Crystal record: Ca2Co3CuO6 (Cm)

This crystal was built from SrCu2O3 (Cmmm) by replacing Sr by Ba, then replacing Ba by Ca, then replacing 75% of the Cu by Co in an ordered pattern.

How was it computed?
PBEsol: plane-wave DFT (our DFT code), gave the structure
CHGNet 0.3.0: machine-learned potential, relaxed for itself

Computing times, on virtual CPUs of a shared AMD EPYC server
Method | k-points | One run
PBEsol (our DFT code) | 6×6×5 | 2.5 min on 1 CPU
r2SCAN (our DFT code) | 6×6×5 | 3.4 min on 1 CPU
HSE06 (our DFT code) | 6×6×5 | 4.5 min on 8 CPUs
CHGNet 0.3.0 | n/a | under 1 s on 1 CPU
One run is the wall time to compute the 12-atom cell from scratch, at fixed geometry with those k-points, plus any analysis of its bands, orbitals and charges, which differs between methods.

PBEsol often misses the gap of magnetic compounds like this one. The density of states is a broadened average over interpolated bands, and can be 20% or more from the value at the Fermi level itself. Bulk Ca2Co3CuO6 was computed with parallel spins. At its relaxed geometry under PBEsol, the lower of two antiparallel starts ends about 40 meV per magnetic atom higher, and no other order was tried.

What does the calculation predict?
Property | PBEsol | CHGNet 0.3.0
Formation energy (eV/atom) | −1.453 | n/a
Spin moment per atom (μB) | 0.50 | n/a
Volume per atom (Å³) | 11.43 | 12.37
Density of states within 0.4 eV of E_F (states/eV per atom) | 0.71 | n/a

It has no band gap in PBEsol, and the states at the Fermi level are mainly Co d. r2SCAN in our DFT code disagrees on the density of states within 0.4 eV of E_F, giving 0.35 states/eV per atom. The hybrid HSE06 in the program VASP has no result, as it failed a test of convergence. PBEsol+DMFT in the program w2dynamics has no result, as its Monte Carlo chains stayed in different states.

What is known of its stability?
At 0 K, PBEsol finds it unstable, with imaginary vibration at the zone centre (down to 36i cm⁻¹).

Where are the atoms?
The crystal is monoclinic (Cm). Its primitive cell in extended XYZ format, in Å:
12
Lattice="3.8582 -0.0056 3.1752 -3.8582 0.0056 3.1752 1.9372 -5.5989 0" pbc="T T T"
O 1.835 -0.018 1.588
O -1.891 -0.006 1.588
O 1.826 -3.689 1.588
O 2.044 -3.759 4.763
O -0.075 -1.803 4.763
O 0.072 -1.92 1.588
Co 1.937 -1.848 1.588
Co 1.933 -1.863 4.763
Co 0.018 -3.784 1.588
Cu 0.041 -3.723 4.763
Ca -1.916 -5.585 3.176
Ca 1.942 -5.59 3.174